Monoclinic Sn5GeSi5C from first principles

Sn5GeSi5C was modelled from Sn6Si5C (Cm; itself made from Si by substitution) by replacing 16.7% of the Sn by Ge in an ordered pattern.

We optimised the atoms and lattice with plane-wave r2SCAN in VASP, keeping the symmetry. For comparison we relaxed it with the machine-learned potential PET-OMat-S.

Computing times, on virtual CPUs of a shared Intel Xeon server
Method | k-points | One run
r2SCAN (VASP) | 8×8×4 | 3 min on 16 CPUs
PET-OMat-S | n/a | under 1 s on 1 CPU
One run is the wall time to compute the 12-atom cell from scratch, at fixed geometry with those k-points, plus any analysis of its bands, orbitals and charges, which differs between methods.

The formation energy's elemental references include diamond-cubic C.

data_Sn5GeSi5C
_symmetry_space_group_name_H-M 'Cm'
_symmetry_Int_Tables_number 8
_cell_length_a 15.175
_cell_length_b 4.022
_cell_length_c 9.833
_cell_angle_alpha 90
_cell_angle_beta 106.19
_cell_angle_gamma 90
loop_
_atom_site_label
_atom_site_fract_x
_atom_site_fract_y
_atom_site_fract_z
C1 0.2312 0 0.4122
Si1 0.9708 0 0.3798
Si2 0.039 0 0.6201
Si3 0.6219 0 0.6766
Si4 0.4417 0 0.9296
Si5 0.58 0 0.1133
Ge1 0.1032 0 0.2645
Sn1 0.3565 0 0.3258
Sn2 0.745 0 0.5382
Sn3 0.918 0 0.7583
Sn4 0.6845 0 0.9463
Sn5 0.3082 0 0.0353

At 0 K, PET-OMat-S finds no imaginary vibration in a supercell of 24 atoms. In r2SCAN it is unstable against its elements.

Method | Formation energy (eV/atom) | Volume per atom (Å³) | Bulk modulus (GPa)
r2SCAN | 0.334 | 24.01 | n/a
PET-OMat-S | 0.314 | 24.64 | 60

It has no band gap in r2SCAN.